Relaxed structures from a DFT study of interstitial Pt in TiO2 (I41/amd)

They can include metastable forms and reference structures, such as a clean host or a free molecule. Learned potentials proposed many of the starting structures, and made any amorphous part.

A periodic cell (O48PtTi24, charge +5, atomic moments summing to 0.9 μB), relaxed in r2SCAN:
73
Lattice="0 0 9.58 -7.5551 7.5551 0 -9.4438 -1.8888 4.79" pbc="T T T"
Ti -3.588 2.627 1.189
Ti -7.758 6.783 1.193
Pt -5.672 4.7 1.288
O -5.677 2.745 1.417
O -9.528 6.624 1.595
O -7.579 2.739 3.099
O -3.787 2.683 3.119
O -7.561 6.714 3.115
O -11.361 6.508 3.187
Ti -5.707 -1.063 3.546
Ti -5.649 2.583 3.495
O -5.671 4.707 3.542
Ti -9.421 2.826 3.611
Ti -9.492 6.607 3.601
O -5.736 0.832 3.921
O -1.889 0.926 4
O -9.447 0.951 3.98
O -13.231 4.648 4.05
O -9.328 4.72 4.007
O -5.647 2.816 5.377
O -9.442 -0.892 5.565
O -5.62 -0.93 5.567
O -9.365 2.852 5.566
Ti -5.67 4.696 5.574
O -9.37 6.586 5.587
O -13.12 2.796 5.822
Ti -5.628 0.928 5.975
Ti -1.893 0.929 5.977
Ti -9.374 0.989 5.983
Ti -9.353 4.738 5.964
Ti -13.005 4.838 5.987
O -15.109 4.774 6.213
O -11.261 0.898 6.384
O -3.776 0.915 6.368
O -7.518 0.97 6.374
O -11.214 4.728 6.358
O -7.295 4.714 6.541
O -5.647 1.001 7.936
O -13.212 4.782 7.895
O -1.894 0.917 7.962
O -9.43 1 7.976
O -9.442 4.673 7.991
Ti -3.769 0.877 8.35
Ti -7.525 1.02 8.331
Ti -15.139 4.931 8.29
Ti -11.301 0.911 8.385
Ti -11.361 4.688 8.404
Ti -7.673 4.753 8.412
O -7.518 -0.872 8.71
O -11.444 2.799 8.792
O -3.727 2.813 8.822
O -7.558 2.867 8.833
O -11.33 6.565 8.774
O -7.614 6.596 8.822
O -5.671 4.705 8.989
O -15.14 4.692 10.174
O -11.437 0.933 10.372
O -7.598 0.887 10.355
O -3.796 0.855 10.354
O -11.442 4.663 10.36
O -7.673 4.717 10.599
Ti -7.598 -0.972 10.761
Ti -7.775 2.672 10.77
Ti -11.421 2.779 10.752
Ti -11.413 6.529 10.767
O -9.569 2.785 11.139
O -5.711 -0.992 11.168
O -9.454 -0.927 11.156
O -13.498 2.804 11.341
O -7.587 -1.07 12.722
O -11.345 2.852 12.772
Ti -9.46 -0.915 13.136
Ti -13.114 2.767 13.198

A periodic cell (O48PtTi24, charge +5, net moment 1 μB), relaxed in HSE06:
73
Lattice="0 0 9.58 -7.5551 7.5551 0 -9.4438 -1.8888 4.79" pbc="T T T"
Ti -3.812 2.882 1.212
Ti -7.344 6.744 1.296
O -9.473 6.787 1.522
O -5.698 2.969 1.609
O -3.801 2.788 3.148
O -7.558 2.812 3.18
O -7.587 6.632 3.151
O -11.36 6.665 3.172
Ti -9.406 2.806 3.57
Ti -5.668 2.826 3.588
Ti -5.804 -0.911 3.662
Ti -9.509 6.672 3.707
O -9.46 0.948 4.014
O -5.722 0.944 4.009
O -1.894 0.955 4.015
O -13.155 4.734 4.015
O -9.429 4.725 4.018
O -5.635 4.726 4.012
O -9.357 -0.933 5.57
O -5.725 -0.941 5.573
O -13.164 2.838 5.553
O -9.466 2.83 5.569
O -5.637 2.841 5.576
O -9.486 6.615 5.567
Ti -13.184 4.73 5.9
Ti -9.406 4.667 5.878
Ti -5.556 4.696 5.923
Ti -9.451 0.976 6.037
Ti -5.691 0.959 5.997
Ti -1.953 0.978 6.015
O -11.344 0.903 6.4
O -7.558 0.997 6.437
O -3.801 0.973 6.405
O -15.062 4.632 6.379
O -11.327 4.708 6.433
O -7.555 4.675 6.413
O -5.661 0.816 7.976
O -9.459 0.993 7.975
O -1.925 0.983 7.975
O -13.297 4.818 7.996
O -5.583 4.777 7.96
O -9.442 4.553 8.063
Ti -11.352 0.92 8.338
Ti -11.571 4.595 8.289
Ti -7.318 4.574 8.261
Ti -7.547 0.903 8.374
Ti -3.809 1.047 8.365
Ti -15.174 4.721 8.475
O -7.639 -0.942 8.822
O -11.446 2.829 8.805
O -7.425 2.82 8.817
O -3.796 2.847 8.771
O -11.097 6.546 8.818
O -7.821 6.545 8.804
Pt -9.457 5.672 9.583
O -3.935 0.965 10.347
O -7.818 4.793 10.346
O -11.343 0.948 10.361
O -7.564 0.938 10.393
O -15.203 4.717 10.36
O -11.093 4.795 10.361
Ti -7.694 -0.958 10.784
Ti -11.292 2.741 10.781
Ti -7.55 2.737 10.8
Ti -4.041 -0.789 10.903
O -5.776 -0.992 11.204
O -9.5 -0.909 11.215
O -9.434 2.803 11.189
O -13.174 2.941 11.164
O -11.303 2.805 12.74
O -7.629 -1.045 12.791
Ti -9.512 -0.845 13.174
Ti -13.109 2.854 13.171

A periodic cell (O48PtTi24, charge +4), relaxed in HSE06:
73
Lattice="0 0 9.58 -7.5551 7.5551 0 -9.4438 -1.8888 4.79" pbc="T T T"
Ti -3.81 2.868 1.207
Ti -7.399 6.746 1.322
O -5.698 2.958 1.611
O -9.473 6.77 1.627
O -3.802 2.777 3.148
O -7.562 2.829 3.182
O -7.563 6.645 3.192
O -11.388 6.668 3.204
Ti -9.419 2.83 3.582
Ti -5.672 2.827 3.588
Ti -5.795 -0.916 3.658
Ti -9.504 6.641 3.658
O -5.738 0.947 4.012
O -1.896 0.946 4.021
O -9.455 0.951 4.017
O -13.182 4.729 4.014
O -9.441 4.734 4.01
O -5.624 4.728 4.011
O -9.359 -0.93 5.572
O -5.739 -0.943 5.574
O -13.191 2.83 5.554
O -9.464 2.84 5.565
O -5.621 2.838 5.573
O -9.472 6.606 5.576
Ti -13.212 4.722 5.911
Ti -9.41 4.7 5.929
Ti -5.566 4.7 5.928
Ti -9.45 0.989 6.028
Ti -5.687 0.958 5.996
Ti -1.942 0.954 6.004
O -11.343 0.914 6.4
O -7.557 1.01 6.438
O -3.798 0.955 6.404
O -15.087 4.638 6.394
O -11.353 4.696 6.39
O -7.526 4.669 6.38
O -5.66 0.827 7.974
O -9.459 0.982 7.976
O -1.92 0.991 7.971
O -9.44 4.565 7.958
O -13.272 4.811 7.982
O -5.603 4.768 7.959
Ti -7.366 4.586 8.245
Ti -11.352 0.909 8.348
Ti -11.516 4.596 8.259
Ti -7.549 0.915 8.379
Ti -3.803 1.024 8.368
Ti -15.147 4.728 8.463
O -7.613 -0.935 8.822
O -11.441 2.828 8.804
O -7.431 2.827 8.82
O -3.792 2.84 8.773
O -11.102 6.546 8.809
O -7.812 6.549 8.802
Pt -9.455 5.681 9.57
O -3.928 0.958 10.346
O -11.348 0.944 10.359
O -7.569 0.945 10.392
O -15.176 4.721 10.361
O -11.094 4.793 10.363
O -7.82 4.791 10.355
Ti -7.674 -0.954 10.785
Ti -11.296 2.749 10.776
Ti -7.556 2.758 10.799
Ti -11.55 6.753 10.922
O -5.757 -0.983 11.205
O -9.492 -0.912 11.21
O -9.439 2.798 11.194
O -13.175 2.936 11.172
O -11.311 2.808 12.745
O -7.628 -1.04 12.783
Ti -9.509 -0.854 13.178
Ti -13.129 2.848 13.17

A periodic cell (O48PtTi24, charge +3, net moment 1 μB), relaxed in HSE06:
73
Lattice="0 0 9.58 -7.5551 7.5551 0 -9.4438 -1.8888 4.79" pbc="T T T"
Ti -3.714 2.875 1.198
Ti -7.384 6.734 1.204
O -9.45 6.61 1.429
O -5.61 2.781 1.619
O -7.581 2.791 3.126
O -11.309 6.646 3.126
O -7.586 6.636 3.125
O -3.769 2.862 3.185
Ti -5.693 -0.936 3.617
Ti -5.647 2.824 3.614
Ti -9.437 2.803 3.662
Ti -9.457 6.643 3.664
O -9.457 0.936 4.001
O -5.661 0.945 4.011
O -1.876 0.954 4.001
O -13.175 4.726 4.008
O -9.435 4.722 4.028
O -5.704 4.719 4.007
O -9.416 -0.914 5.576
O -5.664 -0.937 5.565
O -13.23 2.843 5.566
O -9.442 2.831 5.552
O -5.693 2.831 5.564
O -9.466 6.617 5.552
Ti -9.418 0.949 6.011
Ti -5.667 0.944 5.99
Ti -1.915 0.941 6.007
Ti -13.183 4.742 5.961
Ti -9.442 4.721 5.985
Ti -5.706 4.7 5.959
O -11.318 0.951 6.41
O -7.553 0.953 6.406
O -3.785 0.96 6.405
O -11.338 4.737 6.412
O -7.554 4.737 6.412
O -15.06 4.776 6.404
O -9.444 4.706 7.92
O -5.666 0.936 7.965
O -1.897 0.901 7.96
O -9.438 0.975 7.962
O -13.229 4.706 7.973
O -5.661 4.733 7.973
Ti -11.375 4.73 8.339
Ti -7.517 4.72 8.341
Ti -7.55 0.936 8.366
Ti -11.327 0.951 8.37
Ti -3.783 0.958 8.363
Ti -15.106 4.722 8.406
O -7.579 -0.95 8.797
O -3.747 2.84 8.796
O -11.352 2.855 8.833
O -7.507 2.851 8.826
O -11.372 6.593 8.827
O -7.54 6.59 8.835
O -11.363 0.918 10.365
O -7.557 0.912 10.355
O -3.785 0.981 10.355
O -15.111 4.715 10.356
O -11.438 4.727 10.493
O -7.457 4.72 10.494
Pt -9.448 4.725 10.651
Ti -7.621 -0.986 10.773
Ti -11.507 2.713 10.778
Ti -7.374 2.691 10.775
Ti -11.519 6.755 10.776
O -9.441 2.838 11.004
O -9.462 -0.937 11.199
O -5.727 -0.88 11.199
O -13.275 2.782 11.193
O -11.303 2.811 12.702
O -7.567 -0.983 12.765
Ti -9.452 -0.949 13.159
Ti -13.229 2.833 13.195

A periodic cell (O48PtTi24, charge +2), relaxed in HSE06:
73
Lattice="0 0 9.58 -7.5551 7.5551 0 -9.4438 -1.8888 4.79" pbc="T T T"
Ti -3.741 2.873 1.194
Ti -7.441 6.729 1.197
O -9.445 6.724 1.453
O -5.631 2.792 1.621
O -7.575 2.803 3.139
O -11.314 6.632 3.139
O -7.575 6.621 3.137
O -3.771 2.859 3.177
Ti -5.68 -0.94 3.603
Ti -9.446 2.816 3.608
Ti -5.655 2.828 3.603
Ti -9.448 6.618 3.611
O -9.462 0.947 3.987
O -5.661 0.944 4.007
O -1.869 0.944 3.992
O -13.184 4.727 4.012
O -9.433 4.723 4.041
O -5.696 4.718 4.01
O -9.452 2.831 5.543
O -9.459 6.614 5.544
O -9.378 -0.902 5.559
O -5.665 -0.937 5.564
O -13.238 2.844 5.568
O -5.686 2.83 5.563
Ti -5.667 0.944 5.985
Ti -1.906 0.922 5.989
Ti -9.425 0.968 5.994
Ti -13.198 4.742 5.976
Ti -9.446 4.72 5.985
Ti -5.694 4.702 5.973
O -11.325 0.934 6.401
O -3.785 0.943 6.404
O -7.553 0.967 6.405
O -11.338 4.735 6.423
O -7.555 4.729 6.424
O -15.072 4.786 6.411
O -9.445 4.709 7.923
O -5.667 0.939 7.96
O -1.894 0.906 7.957
O -9.44 0.972 7.957
O -13.22 4.705 7.98
O -5.669 4.735 7.98
Ti -11.33 0.933 8.364
Ti -7.55 0.934 8.364
Ti -3.779 0.961 8.36
Ti -15.102 4.718 8.392
Ti -11.347 4.723 8.36
Ti -7.544 4.723 8.361
O -7.577 -0.951 8.791
O -3.745 2.843 8.79
O -11.341 2.851 8.829
O -7.526 2.853 8.827
O -11.355 6.593 8.827
O -7.553 6.594 8.83
O -7.516 0.909 10.348
O -3.83 0.984 10.346
O -11.402 0.907 10.351
O -15.108 4.714 10.357
O -11.441 4.723 10.509
O -7.45 4.726 10.514
Ti -7.591 -0.983 10.772
Ti -11.454 2.718 10.772
Ti -7.432 2.707 10.774
Pt -9.445 4.728 10.771
Ti -11.458 6.741 10.77
O -9.447 2.734 11.029
O -9.456 -0.924 11.19
O -5.706 -0.893 11.202
O -13.265 2.779 11.198
O -11.315 2.826 12.714
O -7.564 -0.98 12.755
Ti -9.448 -0.936 13.153
Ti -13.235 2.839 13.182

A periodic cell (O48PtTi24, charge +5, net moment 1 μB), relaxed in DD-RSH-CAM:
73
Lattice="0 0 9.58 -7.5551 7.5551 0 -9.4438 -1.8888 4.79" pbc="T T T"
Ti -3.819 2.884 1.217
Ti -7.307 6.733 1.272
O -9.469 6.835 1.483
O -5.705 2.931 1.617
O -3.806 2.805 3.143
O -11.328 6.64 3.122
O -7.596 6.621 3.113
O -7.565 2.811 3.171
Ti -9.416 2.822 3.585
Ti -5.679 2.822 3.588
Ti -5.796 -0.915 3.663
Ti -9.494 6.667 3.772
O -5.712 0.937 4.018
O -9.463 0.957 4.03
O -1.907 0.957 4.04
O -13.178 4.731 4.022
O -5.646 4.724 4.02
O -9.428 4.728 4.058
O -13.187 2.836 5.546
O -9.394 -0.945 5.565
O -5.697 -0.945 5.56
O -9.454 2.827 5.577
O -5.64 2.834 5.564
O -9.482 6.617 5.587
Ti -13.166 4.724 5.906
Ti -9.402 4.652 5.934
Ti -5.565 4.689 5.932
Ti -9.454 0.976 6.045
Ti -5.688 0.958 5.997
Ti -1.952 1.001 6.03
O -11.348 0.918 6.42
O -7.558 0.966 6.444
O -3.8 0.985 6.419
O -15.044 4.669 6.387
O -11.333 4.68 6.429
O -7.543 4.655 6.414
O -5.601 4.751 7.946
O -5.663 0.84 7.971
O -9.461 0.979 7.967
O -1.924 1.004 7.971
O -9.437 4.566 8.019
O -13.275 4.781 7.989
Ti -11.36 0.922 8.342
Ti -11.533 4.576 8.284
Ti -7.351 4.552 8.26
Ti -7.548 0.896 8.373
Ti -3.807 1.055 8.362
Ti -15.154 4.712 8.47
O -7.629 -0.951 8.832
O -11.436 2.824 8.823
O -7.435 2.811 8.832
O -3.795 2.848 8.79
O -11.103 6.557 8.801
O -7.811 6.559 8.79
Pt -9.452 5.725 9.544
O -3.906 0.952 10.344
O -15.187 4.713 10.347
O -11.082 4.818 10.325
O -7.821 4.818 10.313
O -7.59 0.932 10.384
O -11.334 0.954 10.367
Ti -7.703 -0.962 10.783
Ti -11.291 2.748 10.792
Ti -7.565 2.726 10.803
Ti -4.074 -0.8 10.872
O -5.788 -0.974 11.21
O -9.499 -0.916 11.228
O -9.439 2.819 11.208
O -13.177 2.921 11.176
O -11.31 2.819 12.737
O -7.625 -1.019 12.79
Ti -9.509 -0.832 13.175
Ti -13.131 2.852 13.168

A periodic cell (O48PtTi24, charge +4), relaxed in DD-RSH-CAM:
73
Lattice="0 0 9.58 -7.5551 7.5551 0 -9.4438 -1.8888 4.79" pbc="T T T"
Ti -3.813 2.876 1.21
Ti -7.401 6.756 1.317
O -5.703 2.931 1.619
O -9.471 6.755 1.621
O -3.803 2.794 3.14
O -7.566 2.823 3.17
O -11.381 6.664 3.186
O -7.561 6.651 3.18
Ti -9.424 2.829 3.585
Ti -5.676 2.825 3.588
Ti -5.786 -0.915 3.656
Ti -9.498 6.638 3.653
O -5.727 0.947 4.023
O -1.906 0.943 4.026
O -9.465 0.954 4.026
O -13.197 4.729 4.023
O -9.442 4.733 4.023
O -5.643 4.726 4.021
O -13.206 2.835 5.544
O -9.373 -0.929 5.559
O -5.718 -0.941 5.564
O -9.454 2.842 5.559
O -5.632 2.838 5.562
O -9.472 6.607 5.56
Ti -13.217 4.726 5.914
Ti -9.416 4.703 5.93
Ti -5.574 4.699 5.93
Ti -9.449 0.991 6.028
Ti -5.683 0.96 5.996
Ti -1.937 0.956 5.999
O -11.345 0.925 6.413
O -7.556 0.991 6.445
O -3.793 0.96 6.414
O -15.09 4.668 6.403
O -11.354 4.691 6.406
O -7.534 4.675 6.399
O -5.609 4.752 7.948
O -5.656 0.852 7.966
O -9.457 0.971 7.962
O -1.916 0.989 7.958
O -9.442 4.588 7.962
O -13.269 4.783 7.973
Ti -11.353 0.905 8.347
Ti -11.514 4.585 8.267
Ti -7.368 4.576 8.253
Ti -7.546 0.908 8.375
Ti -3.795 1.036 8.364
Ti -15.142 4.725 8.46
O -7.597 -0.939 8.832
O -11.429 2.825 8.817
O -7.448 2.823 8.827
O -3.78 2.843 8.787
O -11.097 6.547 8.823
O -7.819 6.55 8.82
Pt -9.457 5.667 9.585
O -11.338 0.943 10.35
O -3.911 0.961 10.337
O -11.099 4.792 10.345
O -7.815 4.793 10.34
O -7.58 0.942 10.378
O -15.161 4.722 10.353
Ti -7.666 -0.955 10.787
Ti -11.298 2.743 10.781
Ti -7.565 2.748 10.801
Ti -3.991 -0.792 10.913
O -5.751 -0.967 11.217
O -9.487 -0.925 11.217
O -9.444 2.796 11.206
O -13.18 2.912 11.18
O -11.316 2.821 12.738
O -7.623 -1.016 12.775
Ti -9.505 -0.846 13.172
Ti -13.138 2.85 13.168

A periodic cell (O48PtTi24, charge +3, net moment 1 μB), relaxed in DD-RSH-CAM:
73
Lattice="0 0 9.58 -7.5551 7.5551 0 -9.4438 -1.8888 4.79" pbc="T T T"
Ti -3.718 2.872 1.198
Ti -7.384 6.737 1.203
O -9.449 6.599 1.442
O -5.613 2.785 1.63
O -7.582 2.789 3.119
O -11.309 6.65 3.118
O -7.585 6.641 3.117
O -3.768 2.858 3.174
Ti -5.695 -0.935 3.618
Ti -5.644 2.824 3.615
Ti -9.438 2.803 3.662
Ti -9.456 6.642 3.663
O -9.454 0.938 4.012
O -5.663 0.945 4.021
O -1.879 0.952 4.012
O -13.185 4.725 4.018
O -9.438 4.723 4.036
O -5.697 4.72 4.018
O -9.441 2.831 5.543
O -9.463 6.617 5.543
O -9.413 -0.915 5.566
O -5.665 -0.938 5.556
O -13.226 2.842 5.558
O -5.687 2.832 5.556
Ti -9.419 0.949 6.01
Ti -5.667 0.945 5.99
Ti -1.914 0.942 6.007
Ti -13.188 4.741 5.961
Ti -9.443 4.721 5.986
Ti -5.701 4.702 5.96
O -11.319 0.948 6.418
O -7.554 0.951 6.416
O -3.784 0.956 6.414
O -11.34 4.735 6.422
O -7.552 4.732 6.421
O -15.063 4.773 6.415
O -9.444 4.711 7.917
O -5.667 0.939 7.955
O -1.897 0.909 7.951
O -9.438 0.971 7.952
O -13.229 4.71 7.963
O -5.661 4.731 7.962
Ti -11.38 4.728 8.335
Ti -7.511 4.721 8.336
Ti -11.328 0.948 8.368
Ti -7.55 0.935 8.364
Ti -3.783 0.958 8.362
Ti -15.105 4.724 8.407
O -7.576 -0.949 8.808
O -3.752 2.84 8.807
O -11.359 2.854 8.842
O -7.504 2.854 8.837
O -11.377 6.59 8.837
O -7.533 6.59 8.843
O -7.55 0.916 10.346
O -3.791 0.977 10.346
O -15.113 4.716 10.347
O -11.366 0.919 10.355
O -11.426 4.724 10.481
O -7.466 4.722 10.481
Pt -9.447 4.725 10.637
Ti -7.618 -0.982 10.774
Ti -11.508 2.711 10.778
Ti -7.374 2.693 10.777
Ti -11.518 6.754 10.777
O -9.441 2.847 11.019
O -9.461 -0.937 11.207
O -5.724 -0.887 11.209
O -13.272 2.784 11.204
O -11.303 2.805 12.695
O -7.567 -0.976 12.755
Ti -9.452 -0.946 13.158
Ti -13.23 2.831 13.197

A periodic cell (O48PtTi24, charge +2), relaxed in DD-RSH-CAM:
73
Lattice="0 0 9.58 -7.5551 7.5551 0 -9.4438 -1.8888 4.79" pbc="T T T"
Ti -3.745 2.87 1.194
Ti -7.441 6.73 1.196
O -9.445 6.713 1.466
O -5.634 2.793 1.631
O -7.576 2.8 3.13
O -11.313 6.636 3.131
O -7.575 6.626 3.128
O -3.772 2.855 3.166
Ti -5.68 -0.94 3.604
Ti -9.446 2.814 3.611
Ti -5.654 2.828 3.604
Ti -9.447 6.621 3.614
O -9.459 0.947 3.998
O -5.662 0.945 4.017
O -1.872 0.945 4.003
O -13.191 4.727 4.022
O -9.437 4.723 4.047
O -5.691 4.719 4.021
O -9.383 -0.905 5.549
O -9.449 2.831 5.535
O -9.457 6.615 5.535
O -5.665 -0.938 5.555
O -13.235 2.843 5.559
O -5.682 2.831 5.554
Ti -5.667 0.945 5.984
Ti -1.906 0.926 5.989
Ti -9.426 0.965 5.993
Ti -13.201 4.742 5.976
Ti -9.446 4.721 5.985
Ti -5.691 4.704 5.974
O -11.327 0.936 6.409
O -3.784 0.943 6.413
O -7.554 0.963 6.413
O -11.339 4.733 6.432
O -7.553 4.726 6.432
O -15.074 4.782 6.42
O -5.668 0.94 7.949
O -1.894 0.913 7.947
O -9.441 0.967 7.946
O -9.445 4.713 7.917
O -13.221 4.708 7.969
O -5.669 4.734 7.969
Ti -11.33 0.933 8.363
Ti -7.551 0.933 8.362
Ti -3.78 0.961 8.36
Ti -15.102 4.719 8.394
Ti -11.35 4.722 8.358
Ti -7.541 4.723 8.358
O -7.574 -0.951 8.802
O -3.752 2.842 8.801
O -11.346 2.851 8.838
O -7.523 2.854 8.836
O -11.359 6.592 8.836
O -7.546 6.594 8.838
O -11.397 0.91 10.34
O -7.516 0.912 10.337
O -3.827 0.981 10.336
O -15.108 4.716 10.349
O -11.432 4.722 10.496
O -7.458 4.726 10.5
Ti -7.589 -0.979 10.772
Ti -11.453 2.718 10.772
Ti -7.433 2.709 10.774
Pt -9.445 4.726 10.771
Ti -11.457 6.74 10.771
O -9.447 2.739 11.044
O -9.455 -0.928 11.198
O -5.703 -0.895 11.211
O -13.261 2.781 11.208
O -7.564 -0.973 12.745
O -11.315 2.82 12.706
Ti -9.448 -0.936 13.152
Ti -13.235 2.838 13.184
